Ir3RhIn4 (I4/mmm)

The starting structure is a calculated one from the Alexandria database (agm006078346).

Method
We optimised the atoms and lattice with plane-wave r2SCAN in our DFT code, keeping the symmetry. We then ran the hybrid HSE06 (our DFT code) on the result. For comparison we relaxed it with PBEsol (our DFT code) and the machine-learned potential MACE-MPA-0.

Computing times, on virtual CPUs of a shared AMD EPYC server
Method | k-points | One run
r2SCAN (our DFT code) | 9×9×9 | 70 s on 1 CPU
r2SCAN (VASP) | 9×9×9 | not given
PBEsol (our DFT code) | 9×9×9 | 49 s on 1 CPU
mTASK (VASP) | 9×9×9 | not given
r2SCAN+SOC (our DFT code) | 9×9×9 | 84 s on 2 CPUs
HSE06 (our DFT code) | 9×9×9 | 40 s on 16 CPUs
MACE-MPA-0 | n/a | under 1 s on 1 CPU
One run is the wall time to compute the 8-atom cell from scratch, at fixed geometry with those k-points, plus any analysis of its bands, orbitals and charges, which differs between methods.

HSE06 tends to make a metal's bands too wide and its moments too large, so a GGA is often nearer to measurement. The density of states is a broadened average over interpolated bands, and can be 20% or more from the value at the Fermi level itself.

Structure
Tetragonal, I4/mmm (No. 139), with a = 4.588 Å, c = 12.682 Å
Rh 2a (0, 0, 0)
In 8g (0, 1/2, 0.1239)
Ir 2b (0, 0, 1/2), 4e (0, 0, 0.2512)

Properties
Property | r2SCAN | HSE06 | PBEsol | MACE-MPA-0
Formation energy (eV/atom) | −0.224 | n/a | −0.129 | −0.158
Volume per atom (Å³) | 16.68 | n/a | 16.47 | 17.07
Density of states at E_F (states/eV per atom) | 0.48 | 0.35 | 0.51 | n/a
Highest phonon at Γ (cm⁻¹) | n/a | n/a | 196 | 187

It has no band gap in r2SCAN, and the states at the Fermi level are mainly Ir d and Rh d. It has none in HSE06 either.

Stability
At 0 K, PBEsol finds it unstable against strain.